Relaxed structures: Ge3Si3N8

In Ge3Si3N8, one N atom in 16 (next to 2 Ge and 1 Si) was replaced by C or O. All runs used one cell of 28 atoms, in which the atoms and the lattice relaxed.

C substituting for N (next to 2 Ge and 1 Si) in Ge3Si3N8 (P-6), 1 in 16, spin-polarized, relaxed in PBE (GPAW):
28
Lattice="0 0 6.0815 7.9099 0.0047 0 -3.9509 6.8994 0" pbc="T T T"
Ge 5.439 1.191 0.969
Ge 2.253 1.582 0.988
N 3.956 2.314 0.967
N -1.041 2.413 0.979
Ge 4.195 4.15 0.985
N 2.424 4.769 0.983
N -1.366 6.621 0.995
C 5.462 0.107 2.511
N 1.306 2.051 2.511
Si -0.26 2.841 2.511
N -0.023 4.573 2.511
N 5.056 4.75 2.511
Si 1.609 5.182 2.511
Si -1.379 5.688 2.511
Ge 2.253 1.582 4.033
N -1.041 2.413 4.042
Ge 4.195 4.15 4.036
N 2.424 4.769 4.038
N -1.366 6.621 4.027
Ge 5.439 1.191 4.052
N 3.956 2.314 4.054
N 5.52 0.125 5.551
N 1.301 2.038 5.551
Si -0.235 2.874 5.551
N 0.012 4.615 5.551
N 5.069 4.758 5.551
Si 1.639 5.279 5.551
Si -1.368 5.697 5.551

O substituting for N (next to 2 Ge and 1 Si) in Ge3Si3N8 (P-6), 1 in 16, relaxed in PBE (GPAW):
28
Lattice="0 0 6.0545 7.9457 0.0305 0 -3.9466 6.9138 0" pbc="T T T"
Ge 5.485 1.235 0.996
Ge 2.274 1.598 0.984
N 3.98 2.335 0.963
N -1.018 2.435 0.973
Ge 4.225 4.177 0.979
N 2.45 4.807 0.98
N -1.371 6.648 0.991
N 1.335 2.098 2.499
Si -0.245 2.865 2.499
N -0.016 4.597 2.499
N 5.093 4.781 2.499
Si 1.629 5.147 2.499
Si -1.383 5.708 2.499
O 1.475 6.854 2.499
Ge 5.485 1.235 4.003
Ge 2.274 1.598 4.015
N 3.98 2.335 4.036
N -1.018 2.435 4.026
Ge 4.225 4.177 4.02
N 2.45 4.807 4.018
N -1.371 6.648 4.007
N 5.556 0.162 5.527
N 1.325 2.065 5.527
Si -0.206 2.904 5.527
N 0.029 4.653 5.527
N 5.112 4.788 5.527
Si 1.655 5.322 5.527
Si -1.367 5.722 5.527
